Relaxed structures from a DFT study of Se on O's site in MgO (Fm-3m)

They can include metastable forms and reference structures, such as a clean host or a free molecule. Learned potentials proposed many of the starting structures, and made any amorphous part.

A periodic cell (Mg39O38Se), relaxed in r2SCAN:
78
Lattice="-6.306 4.204 6.306 -6.306 -6.306 4.204 6.306 4.204 6.306" pbc="T T T"
O -2.11 -2.117 2.101
Mg -2.121 -0.027 2.106
O -0.051 -0.049 2.103
Mg -4.202 -4.207 3.985
Mg -6.303 -6.295 4.21
O -4.203 -2.05 4.153
Mg -2.103 -2.106 4.211
Mg -4.202 0.022 4.171
O -2.107 0.009 4.201
Mg 0.004 0.009 4.194
O -4.203 2.095 4.196
Mg -2.121 2.108 4.232
O -0.051 2.107 4.254
Mg 2.098 2.11 4.422
Mg -6.526 -4.2 6.302
Se -4.202 -4.202 6.306
O -6.358 -2.049 6.302
O -2.048 -2.049 6.302
Mg -4.203 -1.881 6.298
Mg -6.331 0.024 6.294
Mg -2.074 0.023 6.295
O 0.011 0.019 6.305
O -4.203 0.059 6.294
O -6.294 2.105 6.321
Mg -4.202 2.094 6.288
O -2.11 2.104 6.321
Mg -0.025 2.114 6.327
O -4.203 4.156 6.255
O 0.008 4.208 6.312
O 4.198 4.208 6.312
O 2.103 2.115 6.362
O -8.413 -2.102 8.399
Mg -6.301 -2.107 8.399
Mg -2.104 -2.11 8.399
Mg -8.381 -0.007 8.385
O -6.296 0.002 8.39
Mg -4.203 0.013 8.422
O -2.111 0.001 8.39
Mg -0.025 -0.008 8.386
O -4.202 2.048 8.417
Mg -6.33 2.084 8.415
Mg -2.075 2.084 8.416
O 0.011 2.088 8.407
Mg 2.104 2.12 8.398
Mg -4.203 3.989 8.408
O -2.048 4.155 8.409
Mg 0.022 4.177 8.412
O 2.103 4.213 8.397
O -4.203 -2.048 8.456
Mg -8.408 -2.092 10.515
Mg -4.203 -2.069 10.528
O -8.354 -0.001 10.457
Mg -6.284 -0.002 10.479
O -4.203 0.012 10.515
Mg -2.122 -0.002 10.479
O -0.053 0 10.458
O -6.298 2.097 10.51
Mg -4.203 2.086 10.539
O -2.109 2.097 10.51
Mg 0.002 2.098 10.516
Mg -2.104 4.214 10.499
O 0.009 4.213 10.507
Mg 0.021 6.313 10.538
O -4.203 4.158 10.559
O -2.048 6.31 10.56
Mg -8.186 0.002 12.61
O -6.242 0.002 12.611
Mg -4.203 0.003 12.611
O -2.164 0.003 12.611
Mg -6.284 2.134 12.606
O -4.203 2.098 12.62
Mg -2.122 2.134 12.605
Mg -4.203 4.19 12.62
O -2.111 4.223 12.61
Mg -2.075 6.318 12.631
O -6.298 2.103 14.706
Mg -4.202 2.073 14.693
O -4.203 4.195 14.656

A periodic cell (Mg39O38Se, charge +2, atomic moments summing to 1.7 μB), relaxed in r2SCAN:
78
Lattice="-6.306 4.204 6.306 -6.306 -6.306 4.204 6.306 4.204 6.306" pbc="T T T"
O -2.109 -2.121 2.119
Mg -2.136 -0.032 2.107
O -0.028 -0.021 2.099
Mg -4.215 -4.252 3.936
O -4.204 -2.117 4.219
Mg -2.097 -2.1 4.213
Mg -4.203 0.032 4.183
O -2.106 0.008 4.203
Mg -0.003 0.003 4.192
O -4.202 2.103 4.198
Mg -2.136 2.111 4.224
O 0.002 2.111 4.196
Mg 2.115 2.154 4.47
Mg -6.581 -4.218 6.293
Se -4.203 -4.202 6.305
O -6.312 -2.1 6.304
O -2.072 -2.076 6.306
Mg -4.186 -1.84 6.341
Mg -6.328 0.033 6.295
Mg -2.071 0.036 6.295
O 0.009 0.023 6.287
O -4.202 0.075 6.298
O -6.309 2.108 6.314
Mg -4.203 2.095 6.279
O -2.093 2.114 6.311
Mg -0.016 2.116 6.34
O -4.205 4.167 6.264
O 0.003 4.206 6.314
O 4.2 4.205 6.314
Mg 6.297 4.197 6.298
O 2.105 2.115 6.38
O -8.408 -2.099 8.397
Mg -6.308 -2.096 8.411
O -4.201 -2.06 8.447
Mg -2.091 -2.091 8.413
Mg -8.39 -0.009 8.371
O -6.313 -0.007 8.399
Mg -4.202 0.011 8.432
O -2.097 -0.001 8.397
Mg -0.022 -0.007 8.371
O -4.203 2.031 8.413
Mg -6.335 2.071 8.416
Mg -2.078 2.074 8.416
O 0.003 2.094 8.423
Mg 2.103 2.11 8.403
Mg -4.22 3.946 8.369
O -2.093 4.207 8.407
Mg 0.036 4.18 8.414
O 2.103 4.19 8.421
Mg -8.403 -2.104 10.504
Mg -4.201 -2.065 10.544
O -8.408 -0.004 10.515
Mg -6.269 -0.004 10.487
O -4.203 0.004 10.513
Mg -2.137 -0.005 10.482
O -0.015 -0.006 10.499
O -6.3 2.099 10.508
Mg -4.203 2.074 10.528
O -2.105 2.103 10.508
Mg -0.003 2.1 10.515
O -4.202 4.224 10.492
Mg -2.097 4.211 10.502
O 0.005 4.208 10.509
O -2.085 6.317 10.518
Mg 0.037 6.316 10.535
Mg -8.131 0.019 12.622
O -6.221 0.003 12.611
Mg -4.203 0.002 12.611
O -2.184 0.002 12.61
Mg -6.269 2.139 12.604
O -4.202 2.12 12.596
Mg -2.135 2.131 12.603
Mg -4.203 4.201 12.614
O -2.103 4.217 12.594
Mg -2.078 6.318 12.646
O -4.204 4.195 14.637
O -6.3 2.106 14.703
Mg -4.204 2.069 14.677

A periodic cell (Mg39O38Se, charge +4), relaxed in r2SCAN:
78
Lattice="-6.306 4.204 6.306 -6.306 -6.306 4.204 6.306 4.204 6.306" pbc="T T T"
O -2.108 -2.158 2.144
O 0.061 -0.145 2.131
Mg -2.296 -0.212 2.262
Mg -4.172 -4.221 4.006
Mg -2.074 -2.154 4.245
Mg 0.019 -0.076 4.204
Mg -4.226 0.024 4.231
O -2.08 0.006 4.222
O -4.202 2.12 4.224
Mg -2.161 2.124 4.192
O 0.146 2.232 4.177
O -4.201 -2.168 4.304
Mg 2.308 2.147 4.463
Mg -7.105 -5.004 5.516
O -2.061 -2.131 6.321
Mg -3.999 -1.855 6.339
Mg -6.287 0.087 6.305
O -4.179 0.057 6.306
Mg -2.029 0.067 6.284
O 0.038 0.057 6.256
O -6.272 2.085 6.298
Mg -4.142 2.088 6.3
O -2.04 2.138 6.274
O 0.023 4.215 6.348
O -6.159 -2.133 6.434
Mg 0.038 2.138 6.402
O 2.162 2.142 6.377
Se -5.598 -3.812 6.701
O -2.089 0.011 8.344
Mg 0.016 -0.008 8.333
O -8.358 -2.099 8.4
O -4.147 -2.077 8.447
Mg -2.031 -2.071 8.409
Mg -8.39 -0.009 8.386
O -6.296 0.018 8.406
Mg -4.211 0.034 8.392
Mg -6.292 2.053 8.431
O -4.157 2.062 8.417
Mg -2.064 2.123 8.376
O 0.013 2.105 8.41
Mg 2.089 2.064 8.417
Mg -4.171 4.015 8.417
Mg 0.023 4.195 8.43
O -2.124 4.251 8.428
O 2.074 4.167 8.456
Mg -6.305 -1.942 8.583
Mg -2.29 0.139 10.293
O 0.055 -0.001 10.357
Mg 0.016 2.09 10.436
Mg -8.392 -2.085 10.528
Mg -6.282 0.024 10.54
O -4.229 0.008 10.492
O -6.292 2.087 10.527
Mg -4.215 2.111 10.526
O -2.075 2.109 10.515
Mg -2.069 4.199 10.519
O 0.016 4.164 10.544
O -4.191 4.309 10.467
O -2.053 6.338 10.517
Mg 0.045 6.274 10.487
O -10.477 -2.066 10.553
Mg -4.183 -2.057 10.576
O -1.97 -1.991 10.635
O -8.432 -0.011 10.568
Mg 0.167 8.229 12.403
Mg -8.211 -0.004 12.629
O -6.253 -0.015 12.622
Mg -4.229 0.006 12.616
O -2.237 0.025 12.639
Mg -6.259 2.114 12.604
O -4.196 2.131 12.584
Mg -2.158 2.097 12.609
Mg -4.174 4.206 12.611
O -2.051 4.186 12.602
Mg -2.029 6.3 12.679
Mg -4.16 2.098 14.649
O -6.266 2.091 14.659
O -4.176 4.192 14.658

A periodic cell (Mg39O38Se, charge +1, atomic moments summing to 0.8 μB), relaxed in r2SCAN:
78
Lattice="-6.306 4.204 6.306 -6.306 -6.306 4.204 6.306 4.204 6.306" pbc="T T T"
O -2.106 -2.113 2.12
Mg -2.126 -0.021 2.11
O -0.022 -0.014 2.101
Mg -4.245 -4.232 3.956
O -4.205 -2.089 4.194
Mg -2.105 -2.104 4.221
Mg -4.204 0.028 4.181
O -2.103 0.011 4.204
Mg 0.008 0.011 4.189
O -4.2 2.102 4.2
Mg -2.125 2.113 4.221
O 0.006 2.114 4.202
Mg 2.149 2.141 4.455
Mg -6.556 -4.176 6.265
Se -4.203 -4.197 6.309
O -2.076 -2.078 6.308
O -6.353 -2.05 6.304
Mg -4.225 -1.858 6.328
Mg -6.337 0.033 6.3
Mg -2.078 0.03 6.295
O 0.008 0.02 6.29
O -4.205 0.068 6.3
O -6.295 2.11 6.33
Mg -4.202 2.095 6.286
O -2.093 2.11 6.307
Mg -0.012 2.117 6.333
O -4.202 4.165 6.264
Mg -2.097 4.206 6.312
O 4.2 4.209 6.319
O 2.106 2.119 6.373
O -8.41 -2.097 8.406
Mg -6.306 -2.094 8.404
Mg -2.095 -2.097 8.411
Mg -8.392 -0.005 8.386
O -6.311 0.002 8.41
Mg -4.202 0.016 8.432
O -2.108 0 8.386
Mg -0.03 -0.005 8.379
O -4.199 2.043 8.417
Mg -6.326 2.082 8.421
Mg -2.067 2.078 8.417
O 0.015 2.087 8.412
Mg 2.104 2.117 8.404
Mg -4.179 3.968 8.388
O -2.051 4.161 8.412
Mg 0.03 4.173 8.416
O 2.105 4.202 8.414
O -4.202 -2.053 8.454
O -6.299 -2.097 10.514
Mg -4.201 -2.061 10.541
Mg -0.003 -2.097 10.508
O -8.408 -0.003 10.518
Mg -6.278 -0.001 10.495
O -4.203 0.011 10.518
Mg -2.13 0.001 10.475
O -0.049 0 10.463
O -6.301 2.101 10.513
Mg -4.199 2.085 10.536
O -2.108 2.103 10.512
Mg -0.005 2.106 10.514
O -4.198 4.201 10.523
Mg -2.091 4.21 10.508
O 0.011 4.213 10.512
Mg 0.032 6.315 10.548
O -2.048 6.315 10.562
O -6.231 0.003 12.615
Mg -4.202 0.003 12.614
O -2.173 0.007 12.613
Mg -6.279 2.132 12.607
O -4.203 2.111 12.61
Mg -2.128 2.142 12.607
Mg -4.202 4.197 12.618
O -2.113 4.228 12.611
Mg -2.066 6.32 12.646
Mg -8.155 -0.018 12.657
O -4.203 4.197 14.645
O -6.298 2.106 14.703
Mg -4.203 2.073 14.688

A periodic cell (Mg39O38Se, charge +3, atomic moments summing to 2.5 μB), relaxed in r2SCAN:
78
Lattice="-6.306 4.204 6.306 -6.306 -6.306 4.204 6.306 4.204 6.306" pbc="T T T"
O -2.099 -2.111 2.118
Mg -2.142 -0.024 2.111
O 0.003 0.008 2.105
Mg -4.203 -4.207 3.918
O -4.203 -2.109 4.213
Mg -2.089 -2.095 4.202
Mg -4.202 0.046 4.18
O -2.106 0.01 4.205
Mg -0.01 -0.002 4.204
O -4.203 2.123 4.215
Mg -2.141 2.115 4.228
O 0.003 2.106 4.198
Mg 2.103 2.109 4.487
Mg -6.595 -4.202 6.304
Se -4.203 -4.202 6.304
O -6.303 -2.106 6.3
O -2.103 -2.106 6.3
Mg -4.203 -1.814 6.295
Mg -6.328 0.042 6.294
Mg -2.077 0.043 6.294
O 0 0.014 6.287
O -4.203 0.087 6.297
O -6.308 2.12 6.316
Mg -4.203 2.099 6.29
O -2.098 2.122 6.316
Mg -0.02 2.115 6.346
O 0.006 4.204 6.312
Mg 2.103 4.228 6.349
O 4.2 4.204 6.311
O 2.103 2.113 6.388
O -8.411 -2.097 8.399
Mg -6.316 -2.1 8.41
O -4.203 -2.113 8.393
Mg -2.09 -2.1 8.41
Mg -8.386 -0.008 8.366
O -6.308 -0.015 8.395
Mg -4.203 0.008 8.42
O -2.098 -0.013 8.395
Mg -0.02 -0.008 8.366
O -4.203 2.02 8.414
Mg -6.329 2.064 8.417
Mg -2.077 2.065 8.417
O -0.001 2.094 8.424
Mg 2.103 2.118 8.399
Mg -4.203 3.921 8.416
O -2.103 4.213 8.411
Mg 0.042 4.181 8.417
O 2.103 4.195 8.426
O -10.508 -2.087 10.522
Mg -8.396 -2.099 10.504
Mg -0.01 -2.099 10.505
O -8.408 0 10.513
Mg -6.265 -0.008 10.483
O -4.203 -0.016 10.496
Mg -2.141 -0.009 10.483
O 0.002 0.002 10.513
O -6.3 2.097 10.506
Mg -4.203 2.06 10.531
O -2.106 2.097 10.505
Mg -0.01 2.108 10.507
O -4.202 4.215 10.498
Mg -2.09 4.202 10.51
O 0.006 4.214 10.511
O -2.102 6.309 10.504
Mg 0.041 6.32 10.534
Mg -8.117 0.003 12.611
O -6.215 0.002 12.611
Mg -4.203 0.002 12.611
O -2.191 0.002 12.61
Mg -6.264 2.13 12.6
O -4.202 2.116 12.591
Mg -2.142 2.13 12.6
Mg -4.203 4.193 12.618
O -2.099 4.217 12.593
Mg -2.08 6.319 12.652
O -4.203 4.197 14.63
O -6.3 2.107 14.706
Mg -4.202 2.083 14.667

A periodic cell (Mg80O79Se), relaxed in r2SCAN:
160
Lattice="-4.204 8.408 8.408 -8.408 8.408 -4.204 -4.204 -8.408 8.408" pbc="T T T"
O -6.306 6.237 -2.102
Mg -8.439 6.277 -2.103
O -8.464 8.351 -2.104
O -4.208 2.102 -0.011
Mg -2.128 2.102 -0.035
Mg -8.407 4.202 -0.002
O -6.304 4.195 0.003
Mg -4.206 4.202 -0.002
O -8.41 6.294 0
Mg -6.306 6.277 0.031
Mg -8.408 8.408 -0.003
O -10.504 2.102 2.038
Mg -6.304 0.001 2.108
O -4.209 -0.004 2.101
Mg -2.129 -0.031 2.098
Mg -8.373 2.102 2.077
O -6.287 2.102 2.088
Mg -4.213 2.102 2.095
O -2.166 2.102 2.096
Mg -10.507 4.235 2.075
O -8.403 4.205 2.092
Mg -6.305 4.202 2.108
O -4.209 4.208 2.101
O -10.509 6.323 2.084
Mg -8.408 6.306 2.102
O -6.308 6.289 2.119
Mg -10.512 8.41 2.095
O -8.413 8.407 2.111
Mg -6.31 8.377 2.128
O -10.53 10.51 2.115
Mg -8.443 10.51 2.127
Mg -10.512 12.611 2.095
Mg -10.507 2.102 3.982
O -10.508 -0.057 4.148
O -10.509 4.261 4.149
Mg -6.305 -2.098 4.208
O -4.204 -2.102 4.203
Mg -2.103 -2.098 4.199
Mg -12.61 0 4.204
Mg -8.408 0 4.206
O -6.294 0 4.207
Mg -4.204 -0.004 4.204
O -2.113 0 4.201
O -8.35 2.102 4.15
Mg -6.278 2.102 4.179
O -4.204 2.102 4.204
Mg -2.13 2.102 4.228
Mg -12.61 4.204 4.203
Mg -8.408 4.204 4.206
O -6.294 4.204 4.207
Mg -4.204 4.208 4.204
O -2.114 4.204 4.2
Mg -10.51 6.336 4.173
O -8.406 6.317 4.203
Mg -6.305 6.302 4.208
O -4.204 6.306 4.204
Mg -12.611 8.41 4.205
O -10.512 8.417 4.201
Mg -8.409 8.41 4.205
O -6.307 8.404 4.209
O -12.609 10.51 4.214
Mg -10.518 10.51 4.207
O -8.419 10.51 4.207
Mg -12.611 12.61 4.205
O -10.512 12.604 4.201
Mg -6.3 -4.205 6.304
O -4.201 -4.204 6.294
Mg -8.377 -2.131 6.306
O -6.288 -2.119 6.307
Mg -4.199 -2.106 6.304
Mg -10.51 -0.226 6.306
O -8.352 -0.058 6.307
Mg -6.278 -0.032 6.309
O -4.199 -0.004 6.307
Mg -12.834 2.103 6.302
Se -10.51 2.102 6.306
Mg -8.186 2.102 6.308
O -6.242 2.102 6.312
Mg -4.196 2.102 6.313
Mg -6.279 4.235 6.309
O -4.199 4.208 6.307
O -12.668 4.261 6.304
O -8.352 4.261 6.307
Mg -10.51 4.43 6.304
Mg -12.643 6.336 6.305
Mg -8.378 6.335 6.306
O -6.288 6.323 6.307
Mg -4.199 6.31 6.304
O -10.51 6.376 6.306
O -12.615 8.417 6.307
Mg -10.51 8.425 6.306
O -8.405 8.416 6.304
Mg -6.3 8.409 6.304
Mg -12.609 10.51 6.313
O -10.51 10.51 6.305
Mg -8.412 10.51 6.298
O -12.615 12.603 6.307
Mg -10.51 12.595 6.306
O -8.405 12.604 6.304
O -4.258 -6.306 8.35
O -6.316 -4.203 8.403
O -8.408 -2.113 8.409
Mg -6.306 -2.102 8.408
O -4.205 -2.091 8.406
Mg -8.411 0 8.408
O -6.296 -0.001 8.412
Mg -6.281 2.102 8.442
Mg -12.612 4.204 8.405
Mg -8.411 4.204 8.407
O -6.296 4.205 8.412
O -12.614 6.318 8.408
Mg -10.511 6.335 8.438
O -8.408 6.318 8.409
Mg -6.306 6.306 8.408
O -4.205 6.295 8.406
Mg -12.611 8.41 8.406
O -10.508 8.416 8.411
Mg -8.41 8.41 8.407
O -6.316 8.407 8.403
Mg -14.707 10.51 8.399
O -12.602 10.51 8.405
Mg -10.503 10.51 8.404
O -10.512 -0.058 8.463
O -12.67 2.102 8.461
O -8.354 2.102 8.466
O -10.512 4.261 8.463
Mg -10.514 2.102 8.63
Mg -6.334 -4.173 10.506
Mg -8.413 -2.098 10.511
O -6.324 -2.085 10.508
O -8.411 0 10.522
Mg -6.312 0.001 10.511
Mg -8.383 2.102 10.537
O -6.292 2.102 10.529
O -12.617 4.205 10.519
Mg -10.514 4.235 10.537
O -8.411 4.204 10.521
Mg -6.312 4.203 10.511
O -14.713 6.289 10.492
Mg -12.612 6.306 10.51
O -10.512 6.323 10.527
Mg -8.413 6.302 10.511
O -6.324 6.289 10.508
Mg -14.71 8.377 10.482
O -12.607 8.407 10.5
O -10.517 2.102 10.574
Mg -6.307 -2.106 12.607
Mg -8.408 -0.004 12.612
O -6.305 -0.004 12.607
Mg -10.517 2.102 12.62
O -8.408 2.102 12.612
Mg -12.613 4.202 12.613
O -10.511 4.208 12.617
Mg -8.408 4.208 12.612
O -6.305 4.208 12.607
Mg -14.714 6.277 12.581
O -12.61 6.294 12.611
O -8.405 0 14.702
O -10.524 2.102 14.694
Mg -8.433 2.102 14.686

A periodic cell (Mg80O79Se, charge +2, atomic moments summing to 1.7 μB), relaxed in r2SCAN:
160
Lattice="-4.204 8.408 8.408 -8.408 8.408 -4.204 -4.204 -8.408 8.408" pbc="T T T"
O -6.31 6.22 -2.106
Mg -8.444 6.256 -2.108
O -8.438 8.379 -2.112
O -4.219 2.102 -0.003
Mg -2.152 2.098 -0.038
Mg -8.41 4.197 -0.009
O -6.313 4.191 0.008
Mg -4.217 4.197 0.001
O -8.403 6.305 -0.005
Mg -6.309 6.257 0.018
Mg -8.413 8.399 -0.004
O -10.512 2.099 2.021
Mg -6.31 0.003 2.11
O -4.22 -0.004 2.108
Mg -2.152 -0.037 2.095
Mg -8.389 2.101 2.057
O -6.316 2.102 2.11
Mg -4.23 2.101 2.097
O -2.188 2.099 2.096
Mg -10.508 4.223 2.057
O -8.416 4.198 2.107
Mg -6.311 4.202 2.106
O -4.221 4.21 2.101
O -10.503 6.304 2.104
Mg -8.408 6.306 2.102
O -6.313 6.308 2.1
Mg -10.505 8.41 2.097
O -8.4 8.415 2.096
Mg -6.309 8.389 2.146
O -10.5 10.51 2.092
Mg -8.428 10.511 2.147
Mg -10.507 12.609 2.093
Mg -10.539 2.055 3.931
Mg -6.305 -2.096 4.214
O -4.204 -2.098 4.211
Mg -2.104 -2.102 4.2
O -10.518 -0.044 4.162
Mg -8.41 -0.013 4.193
O -6.313 0.009 4.22
Mg -4.204 -0.003 4.206
O -2.098 0.004 4.196
O -8.416 2.1 4.218
Mg -6.264 2.103 4.187
O -4.204 2.102 4.204
Mg -2.145 2.101 4.22
O -10.511 4.192 4.22
Mg -8.403 4.213 4.207
O -6.31 4.2 4.211
Mg -4.205 4.207 4.201
O -12.603 6.303 4.21
O -8.413 6.308 4.208
Mg -6.304 6.306 4.208
O -4.205 6.302 4.196
Mg -10.507 6.356 4.185
Mg -12.6 8.416 4.202
O -10.503 8.421 4.195
Mg -8.406 8.415 4.212
O -6.307 8.402 4.213
O -12.597 10.511 4.206
Mg -10.509 10.512 4.208
O -8.412 10.511 4.213
Mg -12.602 12.607 4.201
O -10.504 12.6 4.194
Mg -6.305 -4.205 6.307
O -4.195 -4.206 6.31
Mg -8.388 -2.151 6.307
O -6.305 -2.099 6.314
Mg -4.196 -2.103 6.307
Mg -10.539 -0.277 6.261
O -8.416 0.009 6.304
Mg -6.256 -0.021 6.311
O -4.187 -0.006 6.306
Mg -12.891 2.074 6.271
Se -10.51 2.102 6.307
Mg -8.13 2.131 6.34
O -6.221 2.105 6.311
Mg -4.178 2.104 6.31
O -12.604 4.196 6.307
O -8.378 4.234 6.316
Mg -6.256 4.242 6.312
O -4.188 4.208 6.299
Mg -10.481 4.481 6.35
O -6.295 6.314 6.307
Mg -4.198 6.304 6.297
Mg -12.632 6.355 6.304
O -10.507 6.393 6.309
Mg -8.372 6.357 6.311
O -12.617 8.42 6.299
Mg -10.508 8.439 6.307
O -8.402 8.42 6.309
Mg -6.304 8.409 6.303
Mg -12.604 10.511 6.308
O -10.51 10.51 6.305
Mg -8.416 10.51 6.303
O -12.618 12.6 6.302
Mg -10.512 12.581 6.304
O -8.403 12.601 6.312
O -4.236 -6.315 8.377
O -6.31 -4.207 8.413
Mg -4.211 -4.205 8.402
O -8.418 -2.099 8.4
Mg -6.306 -2.102 8.408
O -10.51 0.012 8.392
Mg -8.401 0.001 8.414
O -6.303 0.003 8.401
O -12.604 2.104 8.393
O -8.376 2.111 8.438
Mg -6.256 2.106 8.444
Mg -12.61 4.217 8.418
O -10.502 4.248 8.449
Mg -8.387 4.226 8.429
O -6.296 4.204 8.407
O -12.608 6.308 8.399
O -8.409 6.315 8.41
Mg -6.306 6.306 8.408
O -4.203 6.297 8.405
Mg -10.507 6.355 8.45
Mg -12.613 8.413 8.398
O -10.516 8.421 8.418
Mg -8.418 8.413 8.41
O -6.316 8.409 8.408
Mg -4.224 8.386 8.387
O -12.608 10.509 8.399
Mg -10.511 10.509 8.403
Mg -10.481 2.149 8.681
Mg -6.356 -4.182 10.505
Mg -8.417 -2.1 10.508
O -6.307 -2.104 10.501
O -8.417 0.002 10.505
Mg -6.307 0.002 10.508
O -6.298 2.101 10.514
O -12.607 4.199 10.511
O -8.411 4.206 10.519
Mg -6.308 4.203 10.512
O -14.708 6.29 10.489
Mg -12.612 6.306 10.51
O -10.517 6.322 10.53
Mg -8.415 6.308 10.518
O -6.317 6.298 10.509
Mg -14.716 8.365 10.461
O -12.618 8.413 10.508
O -10.509 2.106 10.591
Mg -8.374 2.106 10.553
Mg -10.509 4.247 10.558
O -6.299 -4.213 12.596
Mg -6.307 -2.108 12.601
Mg -8.41 -0.006 12.609
O -6.308 -0.01 12.596
Mg -10.516 2.105 12.634
O -8.408 2.102 12.612
Mg -6.3 2.099 12.59
Mg -12.611 4.199 12.621
O -10.508 4.215 12.628
Mg -8.406 4.21 12.614
O -6.305 4.21 12.603
Mg -14.717 6.257 12.569
O -12.616 6.304 12.62
O -8.405 -0.002 14.705
O -10.518 2.103 14.71
Mg -8.442 2.098 14.67

A periodic cell (Mg80O79Se, charge +4), relaxed in r2SCAN:
160
Lattice="-4.204 8.408 8.408 -8.408 8.408 -4.204 -4.204 -8.408 8.408" pbc="T T T"
O -4.192 4.197 -2.088
Mg -8.417 6.212 -2.1
O -6.294 6.235 -2.097
O -8.365 8.246 -2.088
Mg -2.333 2.235 -0.209
O -4.267 2.112 -0.017
Mg -8.41 4.186 0.002
O -6.323 4.196 0.011
Mg -4.262 4.234 0.002
Mg -10.515 6.255 0.033
O -8.408 6.278 0.013
Mg -6.313 6.256 0.019
Mg -8.409 8.302 0.005
O -10.492 8.416 -0.005
Mg -0.815 1.295 1.304
O -10.496 2.098 2.043
Mg -6.335 0.009 2.121
O -4.272 -0.025 2.116
Mg -8.394 2.108 2.077
O -6.335 2.106 2.123
Mg -4.284 2.103 2.102
O -2.262 2.119 2.116
Mg -10.5 4.211 2.064
O -8.426 4.196 2.128
Mg -6.327 4.207 2.112
O -4.237 4.213 2.099
O -10.503 6.297 2.118
Mg -8.408 6.292 2.117
O -6.319 6.319 2.094
Mg -10.502 8.413 2.102
O -8.397 8.438 2.068
Mg -6.308 8.392 2.133
O -10.469 10.511 2.056
Mg -10.515 12.602 2.11
Mg -2.339 -0.218 2.235
Mg -8.406 10.515 2.222
Mg -10.494 2.096 3.995
Mg -6.312 -2.087 4.221
O -4.203 -2.093 4.208
O -10.512 0.034 4.248
Mg -8.41 0.008 4.224
O -6.332 0.01 4.231
Mg -4.258 -0.003 4.244
Mg -6.3 2.107 4.207
O -4.227 2.097 4.208
Mg -2.195 2.108 4.191
Mg -8.396 4.206 4.21
O -6.319 4.207 4.219
Mg -4.225 4.201 4.197
O -12.592 6.274 4.242
Mg -10.503 6.349 4.195
O -8.413 6.307 4.225
Mg -6.305 6.306 4.199
O -4.199 6.292 4.183
Mg -12.602 8.423 4.198
O -10.496 8.418 4.198
Mg -8.403 8.409 4.212
O -6.307 8.402 4.202
O -12.598 10.505 4.189
Mg -10.519 10.507 4.204
O -8.412 10.508 4.22
Mg -12.601 12.581 4.197
O -10.498 12.589 4.196
O -12.591 14.655 4.178
O -8.466 2.109 4.27
O -10.528 4.147 4.31
Mg -4.191 6.253 6.249
Mg -6.303 -4.168 6.267
O -4.192 -4.194 6.29
Mg -8.39 -2.132 6.318
O -6.305 -2.093 6.322
Mg -4.196 -2.094 6.305
Mg -10.497 -0.222 6.308
Mg -6.285 -0.011 6.323
O -4.19 -0.006 6.313
O -8.464 0.05 6.321
Mg -8.222 2.106 6.319
O -6.264 2.099 6.313
Mg -4.196 2.1 6.306
O -8.393 4.188 6.33
Mg -6.27 4.214 6.312
O -4.187 4.193 6.286
Mg -10.329 4.48 6.341
O -6.287 6.327 6.328
Mg -12.603 6.439 6.313
O -10.494 6.392 6.323
Mg -8.347 6.379 6.318
O -12.609 8.437 6.297
O -8.373 8.431 6.333
Mg -6.287 8.419 6.271
Mg -10.502 8.451 6.309
Mg -12.608 10.512 6.301
O -10.516 10.511 6.298
Mg -8.458 10.516 6.265
O -12.616 12.59 6.302
Mg -10.516 12.581 6.308
O -12.479 4.176 6.426
Se -11.911 2.496 6.696
O -4.159 -6.299 8.255
Mg -4.199 -4.197 8.313
O -6.287 -4.206 8.424
O -8.421 -2.091 8.409
Mg -6.299 -2.098 8.416
Mg -8.393 -0.007 8.41
O -6.303 -0.002 8.405
O -10.532 0.095 8.353
O -8.399 2.117 8.382
Mg -6.266 2.101 8.422
O -12.482 2.227 8.375
O -14.67 4.193 8.39
O -10.491 4.229 8.425
Mg -8.358 4.229 8.436
O -6.295 4.198 8.404
O -12.601 6.344 8.406
O -8.385 6.333 8.416
Mg -6.287 6.274 8.417
Mg -10.496 6.375 8.448
Mg -12.608 8.438 8.404
O -10.518 8.426 8.421
Mg -8.446 8.427 8.42
Mg -14.699 10.509 8.386
O -12.613 10.512 8.404
Mg -10.537 10.517 8.405
O -6.187 8.519 8.526
Mg -12.622 4.378 8.575
Mg -10.334 2.132 8.673
Mg -14.681 8.395 10.431
Mg -6.404 -4.209 10.515
Mg -8.42 -2.098 10.507
O -6.269 -2.136 10.507
O -8.415 0.004 10.492
Mg -6.303 0.009 10.499
O -6.305 2.099 10.501
O -12.602 4.205 10.542
O -8.418 4.191 10.511
Mg -6.301 4.181 10.515
O -14.701 6.306 10.508
O -10.528 6.311 10.524
Mg -8.459 6.261 10.526
O -6.33 6.252 10.517
O -12.624 8.423 10.527
O -10.51 2.112 10.579
Mg -8.357 2.101 10.565
Mg -10.503 4.236 10.571
Mg -12.612 6.348 10.555
Mg -16.682 8.188 12.395
Mg -6.313 -2.09 12.596
Mg -8.403 -0.012 12.585
O -6.3 -0.007 12.583
Mg -10.505 2.106 12.625
O -8.402 2.098 12.604
Mg -12.608 4.207 12.636
O -10.508 4.22 12.622
Mg -8.402 4.208 12.612
O -6.306 4.196 12.609
Mg -14.682 6.226 12.603
O -12.619 6.316 12.635
Mg -8.407 2.101 14.633
O -8.387 -0.028 14.657
O -10.52 2.11 14.672
